Relaxed structures: HfZrCo2Zn2

Shear strain was applied to HfZrCo2Zn2 between [010] and [100]. The strain is the decrease of the right angle between them, in hundredths of a radian. Indices refer to the conventional cell of the ordered crystal (Amm2). Only the atoms relaxed in the strained cells.

HfZrCo2Zn2 (Amm2), relaxed in PBEsol (VASP):
{"group": "Amm2", "cell": {"a": 5.025, "b": 3.976, "c": 8.826}, "sites": [["Co", "2a", 0, 0, 0.5969], ["Co", "2b", 0.5, 0, 0.4023], ["Hf", "2a", 0, 0, 0.2928], ["Zn", "4c", 0.2495, 0, 0.0003], ["Zr", "2b", 0.5, 0, 0.7074]]}

HfZrCo2Zn2 (Amm2), +1.5% shear strain between [010] and [100], relaxed in r2SCAN (VASP):
{"group": "C2", "cell": {"a": 3.997, "b": 8.88, "c": 5.058, "beta": 90.86}, "sites": [["Co", "2a", 0, 0.4031, 0], ["Co", "2b", 0, 0.5977, 0.5], ["Hf", "2a", 0, 0.7074, 0], ["Zn", "4c", 0, 0.9997, 0.7507], ["Zr", "2b", 0, 0.2923, 0.5]]}

HfZrCo2Zn2 (Amm2), +1.5% shear strain between [010] and [100], relaxed in PBEsol (VASP):
{"group": "C2", "cell": {"a": 3.976, "b": 8.826, "c": 5.025, "beta": 90.86}, "sites": [["Co", "2a", 0, 0.4031, 0], ["Co", "2b", 0, 0.5977, 0.5], ["Hf", "2a", 0, 0.7071, 0], ["Zn", "4c", 0, 0.9997, 0.7505], ["Zr", "2b", 0, 0.2926, 0.5]]}

HfZrCo2Zn2 (Amm2), +3% shear strain between [010] and [100], relaxed in r2SCAN (VASP):
{"group": "C2", "cell": {"a": 3.998, "b": 8.88, "c": 5.059, "beta": 91.72}, "sites": [["Co", "2a", 0, 0.403, 0], ["Co", "2b", 0, 0.5979, 0.5], ["Hf", "2a", 0, 0.7073, 0], ["Zn", "4c", 0, 0.9998, 0.7507], ["Zr", "2b", 0, 0.2924, 0.5]]}

HfZrCo2Zn2 (Amm2), +3% shear strain between [010] and [100], relaxed in PBEsol (VASP):
{"group": "C2", "cell": {"a": 3.976, "b": 8.826, "c": 5.025, "beta": 91.72}, "sites": [["Co", "2a", 0, 0.4029, 0], ["Co", "2b", 0, 0.5979, 0.5], ["Hf", "2a", 0, 0.7071, 0], ["Zn", "4c", 0, 0.9997, 0.7505], ["Zr", "2b", 0, 0.2927, 0.5]]}

HfZrCo2Zn2 (Amm2), +4.5% shear strain between [010] and [100], relaxed in r2SCAN (VASP):
{"group": "C2", "cell": {"a": 3.998, "b": 8.88, "c": 5.059, "beta": 92.58}, "sites": [["Co", "2a", 0, 0.4027, 0], ["Co", "2b", 0, 0.5981, 0.5], ["Hf", "2a", 0, 0.7072, 0], ["Zn", "4c", 0.0001, 0.9998, 0.7507], ["Zr", "2b", 0, 0.2924, 0.5]]}

HfZrCo2Zn2 (Amm2), +4.5% shear strain between [010] and [100], relaxed in PBEsol (VASP):
{"group": "C2", "cell": {"a": 3.977, "b": 8.826, "c": 5.026, "beta": 92.58}, "sites": [["Co", "2a", 0, 0.4027, 0], ["Co", "2b", 0, 0.5981, 0.5], ["Hf", "2a", 0, 0.707, 0], ["Zn", "4c", 0.0001, 0.9997, 0.7505], ["Zr", "2b", 0, 0.2928, 0.5]]}
